Computed properties of TaNbNi (P4/nmm)

This crystal was modelled from TaNbPd (P4/nmm) by replacing Pd by Ni.

How was it computed?
The geometry is from r2SCAN (VASP, 450 eV cutoff) under symmetry constraints. Values from PBEsol (VASP), the machine-learned potential SevenNet-l3i5 and LAK (VASP) follow a separate relaxation.

Computing times, on virtual CPUs of a shared Intel Xeon server
Method | k-points | One run
r2SCAN (VASP) | 12×12×4 | 4 min on 2 CPUs
PBEsol (VASP) | 12×12×4 | 2.1 min on 1 CPU
LAK (VASP) | 12×12×4 | 3.7 min on 4 CPUs
SevenNet-l3i5 | n/a | under 1 s on 1 CPU
One run is the wall time to compute the 6-atom cell from scratch, at fixed geometry with those k-points, plus any analysis of its bands, orbitals and charges, which differs between methods.

The properties listed below are for a state with no moment on Ni. Optical values are for the mean permittivity over polarisations, from direct transitions, broadened by 0.1 eV or more, and lack excitons, local fields and phonons. They have a k-mesh of their own (22×22×8), which can leave them a few per cent off. Free electrons have Gaussian fillings of 0.2 eV here, and an assumed damping of 0.1 eV. In tests on known metals, the reflectance of orange or red light was typically 5 points off, but up to 30 in coloured ones such as copper and gold. In tests on known crystals, the index and extinction at 193 nm were typically 0.1 off, and at times 0.6. The density of states is a broadened average over interpolated bands, and can be 20% or more from the value at the Fermi level itself.

Where are the atoms?
The crystal is tetragonal, P4/nmm (No. 129, origin choice 1), with a = 3.210 Å, c = 9.009 Å. Its sites are Nb 2c (0, 1/2, 0.411); Ni 2c (0, 1/2, 0.073); Ta 2c (1/2, 0, 0.216).

What does the calculation predict?
Property | r2SCAN | PBEsol | SevenNet-l3i5 | LAK
Formation energy (eV/atom) | −0.135 | −0.155 | −0.184 | n/a
Volume per atom (Å³) | 15.48 | 15.16 | 15.87 | 16.24
Reflectance at 589 nm (%) | 60.3 | 62.3 | n/a | n/a
Refractive index at 589 nm | 3.61 | 3.60 | n/a | n/a
Extinction coefficient at 193 nm | 2.91 | 2.91 | n/a | n/a
Bulk modulus (GPa) | n/a | 209 | 223 | n/a
Density of states at E_F (states/eV per atom) | 0.84 | 0.85 | n/a | 0.88
Shear modulus (GPa) | n/a | 68 | 43 | n/a
Debye temperature from elasticity (K) | n/a | 320 | 260 | n/a
Highest phonon at Γ (cm⁻¹) | n/a | 249 | 236 | n/a

It has no band gap in r2SCAN, and the states at the Fermi level are mainly Nb d, Ni d and Ta d.

What is known of its stability?
At 0 K, PBEsol finds no imaginary vibration at the zone centre.